Relaxed structures: GeSi4C

Films of GeSi4C with (010) faces were cut to different thicknesses. Each has the bulk's composition, and bare surfaces. Indices refer to the conventional cell of the ordered crystal (Imm2). On the tetragonal axes of the simpler crystal in which Si and Ge aren't told apart, (010) is of the type {100}. The in-plane lattice was held at the bulk's, and all atoms relaxed.

The (010) surface of GeSi4C (Imm2), 3.6 Å film, relaxed in LDA (GPAW):
12
Lattice="3.5621 0 0 0 15.4598 0 0 0 14.8149" pbc="T T F"
Si 0 3.216 6.034
Si 1.781 11.059 6.174
Si 1.781 4.486 7.181
Ge 0 9.456 7.224
Si 1.781 6.79 7.37
C 0 7.507 7.361
Si 0 14.52 7.445
C 1.781 15.237 7.454
Ge 1.781 1.726 7.591
Si 0 12.216 7.634
Si 0 3.329 8.641
Si 1.781 10.946 8.781

The (010) surface of GeSi4C (Imm2), 5.4 Å film, relaxed in LDA (GPAW):
18
Lattice="3.5621 0 0 0 15.4598 0 0 0 16.6298" pbc="T T F"
Si 1.781 5.601 6.07
Ge 0 8.195 6.552
C 1.781 15.397 6.623
Si 0 14.841 6.723
Si 0 4.407 6.912
Si 1.781 9.748 7.131
Ge 1.781 0.965 8.315
Si 0 2.587 8.315
Si 1.781 6.353 8.315
C 0 7.283 8.315
Si 1.781 11.747 8.315
Si 0 13.146 8.315
Si 1.781 9.748 9.499
Si 0 4.407 9.717
Si 0 14.841 9.907
C 1.781 15.397 10.007
Ge 0 8.195 10.078
Si 1.781 5.601 10.56

The (010) surface of GeSi4C (Imm2), 7.3 Å film, relaxed in LDA (GPAW):
24
Lattice="3.5621 0 0 0 15.4598 0 0 0 18.4447" pbc="T T F"
Si 1.781 9.892 6.108
Si 1.781 5.87 6.497
Si 0 14.435 6.562
C 1.781 15.101 6.626
Si 0 4.592 7.111
Ge 0 8.798 7.236
Ge 1.781 1.051 7.973
Si 0 12.685 8.024
Si 1.781 11.207 8.096
Si 0 2.571 8.173
Si 1.781 6.657 8.729
C 0 7.63 8.809
C 1.781 15.36 9.635
Si 0 14.387 9.715
Si 0 3.477 10.349
Si 1.781 10.301 10.272
Si 1.781 4.955 10.42
Ge 0 8.78 10.471
Ge 1.781 1.068 11.209
Si 1.781 12.322 11.334
C 0 7.371 11.819
Si 1.781 6.706 11.883
Si 0 13.6 11.947
Si 0 2.163 12.337
